Relaxed structures: TiO2

Biaxial strain was applied to TiO2 in the (001) plane. Positive strain is tensile. The atoms and the rest of the lattice relaxed, so that the only stress is the imposed one.

TiO2 (I41/amd), -1.6% biaxial strain in the (001) plane, relaxed in PBEsol (VASP):
{"group": "I4_1/amd", "origin": 2, "cell": {"a": 3.713, "c": 9.816}, "sites": [["O", "8e", 0, 0.25, 0.1708], ["Ti", "4b", 0, 0.25, 0.375]]}

TiO2 (I41/amd), -1.6% biaxial strain in the (001) plane, relaxed in LDA (CP2K):
{"group": "I4_1/amd", "origin": 2, "cell": {"a": 3.681, "c": 9.713}, "sites": [["O", "8e", 0, 0.25, 0.1707], ["Ti", "4b", 0, 0.25, 0.375]]}

TiO2 (I41/amd), -0.8% biaxial strain in the (001) plane, relaxed in PBEsol (VASP):
{"group": "I4_1/amd", "origin": 2, "cell": {"a": 3.743, "c": 9.686}, "sites": [["O", "8e", 0, 0.25, 0.0809], ["Ti", "4a", 0, 0.25, 0.875]]}

TiO2 (I41/amd), -0.8% biaxial strain in the (001) plane, relaxed in LDA (CP2K):
{"group": "I4_1/amd", "origin": 2, "cell": {"a": 3.711, "c": 9.584}, "sites": [["O", "8e", 0, 0.25, 0.1689], ["Ti", "4b", 0, 0.25, 0.375]]}

TiO2 (I41/amd), +0.8% biaxial strain in the (001) plane, relaxed in PBEsol (VASP):
{"group": "I4_1/amd", "origin": 2, "cell": {"a": 3.803, "c": 9.45}, "sites": [["O", "8e", 0, 0.25, 0.1659], ["Ti", "4b", 0, 0.25, 0.375]]}

TiO2 (I41/amd), +0.8% biaxial strain in the (001) plane, relaxed in LDA (CP2K):
{"group": "I4_1/amd", "origin": 2, "cell": {"a": 3.771, "c": 9.341}, "sites": [["O", "8e", 0, 0.25, 0.1655], ["Ti", "4b", 0, 0.25, 0.375]]}

TiO2 (I41/amd), +1.6% biaxial strain in the (001) plane, relaxed in PBEsol (VASP):
{"group": "I4_1/amd", "origin": 2, "cell": {"a": 3.834, "c": 9.347}, "sites": [["O", "8e", 0, 0.25, 0.1645], ["Ti", "4b", 0, 0.25, 0.375]]}

TiO2 (I41/amd), +1.6% biaxial strain in the (001) plane, relaxed in LDA (CP2K):
{"group": "I4_1/amd", "origin": 2, "cell": {"a": 3.801, "c": 9.239}, "sites": [["O", "8e", 0, 0.25, 0.1641], ["Ti", "4b", 0, 0.25, 0.375]]}

TiO2 (I41/amd), +1.6% biaxial strain in the (001) plane, other dimensions held, relaxed in PBEsol (VASP):
{"group": "I4_1/amd", "origin": 2, "cell": {"a": 3.834, "c": 9.564}, "sites": [["O", "8e", 0, 0.25, 0.1675], ["Ti", "4b", 0, 0.25, 0.375]]}

TiO2 (I41/amd), +1.6% biaxial strain in the (001) plane, other dimensions held, relaxed in LDA (CP2K):
{"group": "I4_1/amd", "origin": 2, "cell": {"a": 3.801, "c": 9.457}, "sites": [["O", "8e", 0, 0.25, 0.1671], ["Ti", "4b", 0, 0.25, 0.375]]}
